Relaxed structures: HfTi2Zn2Al2

The Hf and Ti atoms of HfTi2Zn2Al2 were arranged in different patterns on the sites that they share. All patterns used one cell of 14 atoms with 6 of these sites, and the atoms and the lattice relaxed.

HfTi2Zn2Al2 (P2/m), relaxed in r2SCAN:
{"group": "P2/m", "cell": {"a": 4.16, "b": 2.897, "c": 9.664, "beta": 102.42}, "sites": [["Al", "2n", 0.4194, 0.5, 0.8387], ["Hf", "1a", 0, 0, 0], ["Ti", "2m", 0.1551, 0, 0.3103], ["Zn", "2n", 0.2839, 0.5, 0.5679]]}

HfTi2Zn2Al2 (P2/m), relaxed in PBEsol:
{"group": "P2/m", "cell": {"a": 4.142, "b": 2.874, "c": 9.61, "beta": 102.44}, "sites": [["Al", "2n", 0.4195, 0.5, 0.8391], ["Hf", "1a", 0, 0, 0], ["Ti", "2m", 0.1548, 0, 0.3096], ["Zn", "2n", 0.284, 0.5, 0.568]]}

HfTi2Zn2Al2 (Cm), Cm order with 70% unlike pairs, relaxed in PBEsol:
{"group": "Cm", "cell": {"a": 8.327, "b": 5.753, "c": 9.556, "beta": 102.59}, "sites": [["Al", "4b", 0.2111, 0.2498, 0.8442], ["Al", "4b", 0.2879, 0.2499, 0.1515], ["Hf", "2a", 0.0767, 0.5, 0.3058], ["Hf", "2a", 0.4997, 0.5, 0.9991], ["Ti", "2a", 0.0769, 0, 0.308], ["Ti", "2a", 0.4225, 0.5, 0.6926], ["Ti", "2a", 0.4245, 0, 0.6955], ["Ti", "2a", 0.4988, 0, 0.9951], ["Zn", "4b", 0.1431, 0.2463, 0.5722], ["Zn", "4b", 0.3585, 0.2491, 0.434]]}

HfTi2Zn2Al2 (C2/m), relaxed in PBEsol:
{"group": "C2/m", "cell": {"a": 8.339, "b": 5.768, "c": 9.527, "beta": 102.61}, "sites": [["Al", "8j", 0.2132, 0.2494, 0.8521], ["Hf", "4i", 0.0749, 0.5, 0.3054], ["Ti", "2a", 0, 0, 0], ["Ti", "2b", 0, 0.5, 0], ["Ti", "4i", 0.0769, 0, 0.3019], ["Zn", "8j", 0.1425, 0.2447, 0.5701]]}

HfTi2Zn2Al2 (Cm), Cm order with 50% unlike pairs, relaxed in r2SCAN:
{"group": "Cm", "cell": {"a": 8.359, "b": 5.808, "c": 9.608, "beta": 102.56}, "sites": [["Al", "4b", 0.2109, 0.2506, 0.8439], ["Al", "4b", 0.2879, 0.2498, 0.1518], ["Hf", "2a", 0.077, 0, 0.3103], ["Hf", "2a", 0.4989, 0.5, 0.9953], ["Ti", "2a", 0.0768, 0.5, 0.3046], ["Ti", "2a", 0.4225, 0, 0.6963], ["Ti", "2a", 0.4242, 0.5, 0.6904], ["Ti", "2a", 0.4998, 0, 0.9991], ["Zn", "4b", 0.143, 0.2563, 0.5721], ["Zn", "4b", 0.3585, 0.2486, 0.4341]]}

HfTi2Zn2Al2 (Cm), Cm order with 50% unlike pairs, relaxed in PBEsol:
{"group": "Cm", "cell": {"a": 8.326, "b": 5.751, "c": 9.566, "beta": 102.56}, "sites": [["Al", "4b", 0.211, 0.2505, 0.8441], ["Al", "4b", 0.2879, 0.2498, 0.1515], ["Hf", "2a", 0.0768, 0, 0.3097], ["Hf", "2a", 0.4989, 0.5, 0.9954], ["Ti", "2a", 0.0767, 0.5, 0.3039], ["Ti", "2a", 0.4228, 0, 0.6969], ["Ti", "2a", 0.4241, 0.5, 0.6911], ["Ti", "2a", 0.4997, 0, 0.999], ["Zn", "4b", 0.1431, 0.2561, 0.5723], ["Zn", "4b", 0.3585, 0.2484, 0.4341]]}
